Trigonal RhCoAg from first principles

RhCoAg was built from RhCoCu (P3m1; itself made from Rh by substitution) by replacing Cu by Ag.

Method
Structure relaxed by PBEsol in the program VASP. Also run on that structure: r2SCAN (VASP). Relaxed separately: the machine-learned potential MACE-MPA-0.

Computing times, on virtual CPUs of a shared server
Method | k-points | One run
PBEsol (VASP) | 16×16×6 | 2.6 min on 1 CPU
r2SCAN (VASP) | 16×16×6 | 9.4 min on 2 CPUs
MACE-MPA-0 | n/a | under 1 s on 1 CPU
One run is the wall time to compute the 3-atom cell from scratch, at fixed geometry with those k-points, plus any analysis of its bands, orbitals and charges, which differs between methods.

The plasma energy is the unscreened one, from the bands' slopes on the Fermi surface, which was sampled on a fine grid of its own, and not on the k-mesh. It is not the plasmon's energy, which is shifted by transitions between bands. Among metals that have been measured, Drude fits to optical data mostly come within 10% of such values for simple and noble metals. They are up to about 40% lower for transition metals and their compounds, and lower still for strongly correlated ones. The mean over directions is a root mean square. Bulk RhCoAg was computed with parallel spins. At its relaxed geometry under PBEsol, the lower of two antiparallel starts ends within 15 meV per magnetic atom, so the true order is left open.

Structure
Trigonal, P3m1 (No. 156), with a = 2.684 Å, c = 6.592 Å
Co 1a (0, 0, 0.986)
Ag 1b (1/3, 2/3, 0.325)
Rh 1c (2/3, 1/3, 0.689)

Stability
At 0 K, MACE-MPA-0 finds no imaginary vibration in a supercell of 48 atoms. In PBEsol it is unstable against its elements.

Properties
Property | Method and value
Formation energy (eV/atom) | PBEsol gives 0.222, MACE-MPA-0 gives 0.222
Spin moment per atom (μB) | PBEsol gives 0.80, r2SCAN gives 0.90
Volume per atom (Å³) | PBEsol gives 13.71, MACE-MPA-0 gives 14.61
Drude plasma energy (mean over directions), in eV | PBEsol gives 5.96

It has no band gap in PBEsol, and the states at the Fermi level are mainly Co d and Rh d.